Relaxed structures: Cr

Films of Cr were cut with (001), (110) or (111) faces. Each has the bulk's composition, and bare surfaces. The in-plane lattice was held at the bulk's, and all atoms relaxed.

The (001) surface of Cr (Im-3m), 10.0 Å film, relaxed in PBE (VASP) (doubtful):
7
Lattice="2.8458 0 0 0 2.8458 0 0 0 21.5375" pbc="T T F"
Cr 1.423 1.423 6.631
Cr 0 0 7.892
Cr 1.423 1.423 9.36
Cr 0 0 10.769
Cr 1.423 1.423 12.177
Cr 0 0 13.646
Cr 1.423 1.423 14.907

The (111) surface of Cr (Im-3m), 9.9 Å film, relaxed in PBE (VASP) (doubtful):
12
Lattice="4.0246 0 0 -2.0123 3.4854 0 0 0 22.0368" pbc="T T F"
Cr 0 2.324 6.74
Cr 2.012 1.162 7.416
Cr 0 0 8.03
Cr 0 2.324 8.947
Cr 2.012 1.162 9.745
Cr 0 0 10.605
Cr 0 2.324 11.432
Cr 2.012 1.162 12.292
Cr 0 0 13.089
Cr 0 2.324 14.006
Cr 2.012 1.162 14.621
Cr 0 0 15.297
